Relaxed structures: Sn2PtS4Se2

In Sn2PtS4Se2, one S atom in 16 (next to 3 Sn) was replaced by P or Br. All runs used one cell of 36 atoms, in which the atoms and the lattice relaxed.

Sn2PtS4Se2 (P-3m1), relaxed in rev-vdW-DF2 (VASP):
{"group": "P-3m1", "cell": {"a": 3.705, "c": 16.887}, "sites": [["Pt", "1a", 0, 0, 0], ["S", "2d", "1/3", "2/3", 0.0686], ["S", "2d", "1/3", "2/3", 0.7764], ["Se", "2d", "1/3", "2/3", 0.4089], ["Sn", "2c", 0, 0, 0.3115]]}

P substituting for S (next to 3 Sn) in Sn2PtS4Se2 (P-3m1), 1 in 16, spin-polarized, relaxed in rev-vdW-DF2 (VASP):
{"group": "P3m1", "cell": {"a": 7.452, "c": 16.269}, "sites": [["P", "1a", 0, 0, 0.2104], ["Pt", "1b", "1/3", "2/3", 0.0064], ["Pt", "3d", 0.3331, 0.1665, 0.0044], ["S", "1a", 0, 0, 0.9333], ["S", "1c", "2/3", "1/3", 0.0751], ["S", "1c", "2/3", "1/3", 0.7809], ["S", "3d", 0.0012, 0.5006, 0.9346], ["S", "3d", 0.0059, 0.503, 0.2162], ["S", "3d", 0.164, 0.328, 0.0759], ["S", "3d", 0.1672, 0.3343, 0.7801], ["Se", "1a", 0, 0, 0.5892], ["Se", "1c", "2/3", "1/3", 0.4012], ["Se", "3d", 0.1664, 0.3327, 0.4088], ["Se", "3d", 0.5006, 0.0012, 0.5886], ["Sn", "1b", "1/3", "2/3", 0.3105], ["Sn", "1b", "1/3", "2/3", 0.6882], ["Sn", "3d", 0.3277, 0.1638, 0.3035], ["Sn", "3d", 0.3334, 0.1667, 0.6895]]}

Br substituting for S (next to 3 Sn) in Sn2PtS4Se2 (P-3m1), 1 in 16, relaxed in rev-vdW-DF2 (VASP):
{"group": "P3m1", "cell": {"a": 7.431, "c": 17.186}, "sites": [["Br", "1a", 0, 0, 0.2152], ["Pt", "1b", "1/3", "2/3", 0.9942], ["Pt", "3d", 0.3336, 0.1668, 0.9951], ["S", "1a", 0, 0, 0.9281], ["S", "1c", "2/3", "1/3", 0.0625], ["S", "1c", "2/3", "1/3", 0.7746], ["S", "3d", 0.1655, 0.3311, 0.7752], ["S", "3d", 0.1676, 0.3351, 0.0619], ["S", "3d", 0.5004, 0.0008, 0.9277], ["S", "3d", 0.5026, 0.0053, 0.2293], ["Se", "1a", 0, 0, 0.5931], ["Se", "1c", "2/3", "1/3", 0.4204], ["Se", "3d", 0.1671, 0.3342, 0.4111], ["Se", "3d", 0.5002, 0.0003, 0.593], ["Sn", "1b", "1/3", "2/3", 0.3127], ["Sn", "1b", "1/3", "2/3", 0.6894], ["Sn", "3d", 0.333, 0.1665, 0.6886], ["Sn", "3d", 0.3477, 0.1738, 0.3211]]}
